Relaxed structures: Sc3Cu2Al

In Sc3Cu2Al, a fraction x of the Al atoms was replaced by In. Every composition used one cell of 12 atoms with 2 of these sites, and the atoms and the lattice relaxed.

Sc3Cu2Al (P4/mmm), relaxed in r2SCAN+SOC:
{"group": "P4/mmm", "cell": {"a": 3.261, "c": 10.027}, "sites": [["Al", "1d", 0.5, 0.5, 0.5], ["Cu", "2h", 0.5, 0.5, 0.1658], ["Sc", "1a", 0, 0, 0], ["Sc", "2g", 0, 0, 0.3188]]}

Sc3Cu2Al (P4/mmm), relaxed in HSE06:
{"group": "P4/mmm", "cell": {"a": 3.289, "c": 10.029}, "sites": [["Al", "1d", 0.5, 0.5, 0.5], ["Cu", "2h", 0.5, 0.5, 0.1681], ["Sc", "1a", 0, 0, 0], ["Sc", "2g", 0, 0, 0.3211]]}

Sc6Cu4AlIn (I4/mmm), relaxed in r2SCAN:
{"group": "I4/mmm", "cell": {"a": 4.624, "c": 20.521}, "sites": [["Al", "2a", 0, 0, 0], ["Cu", "4e", 0, 0, 0.1705], ["Cu", "4e", 0, 0, 0.3291], ["In", "2b", 0, 0, 0.5], ["Sc", "4d", 0, 0.5, 0.25], ["Sc", "8g", 0, 0.5, 0.0949]]}

Sc6Cu4AlIn (I4/mmm), relaxed in PBEsol:
{"group": "I4/mmm", "cell": {"a": 4.573, "c": 20.451}, "sites": [["Al", "2a", 0, 0, 0], ["Cu", "4e", 0, 0, 0.1711], ["Cu", "4e", 0, 0, 0.3287], ["In", "2b", 0, 0, 0.5], ["Sc", "4d", 0, 0.5, 0.25], ["Sc", "8g", 0, 0.5, 0.0949]]}

Sc6Cu4AlIn (I4/mmm), relaxed in r2SCAN+SOC:
{"group": "I4/mmm", "cell": {"a": 4.624, "c": 20.517}, "sites": [["Al", "2a", 0, 0, 0], ["Cu", "4e", 0, 0, 0.1705], ["Cu", "4e", 0, 0, 0.329], ["In", "2b", 0, 0, 0.5], ["Sc", "4d", 0, 0.5, 0.25], ["Sc", "8g", 0, 0.5, 0.0948]]}

Sc6Cu4AlIn (I4/mmm), relaxed in HSE06:
{"group": "I4/mmm", "cell": {"a": 4.672, "c": 20.458}, "sites": [["Al", "2a", 0, 0, 0], ["Cu", "4e", 0, 0, 0.169], ["Cu", "4e", 0, 0, 0.3305], ["In", "2b", 0, 0, 0.5], ["Sc", "4d", 0, 0.5, 0.25], ["Sc", "8g", 0, 0.5, 0.0937]]}

Sc3Cu2In (P4/mmm), relaxed in r2SCAN:
{"group": "P4/mmm", "cell": {"a": 3.279, "c": 10.466}, "sites": [["Cu", "2h", 0.5, 0.5, 0.1527], ["In", "1d", 0.5, 0.5, 0.5], ["Sc", "1a", 0, 0, 0], ["Sc", "2g", 0, 0, 0.3032]]}

Sc3Cu2In (P4/mmm), relaxed in r2SCAN+SOC:
{"group": "P4/mmm", "cell": {"a": 3.278, "c": 10.464}, "sites": [["Cu", "2h", 0.5, 0.5, 0.1527], ["In", "1d", 0.5, 0.5, 0.5], ["Sc", "1a", 0, 0, 0], ["Sc", "2g", 0, 0, 0.3033]]}
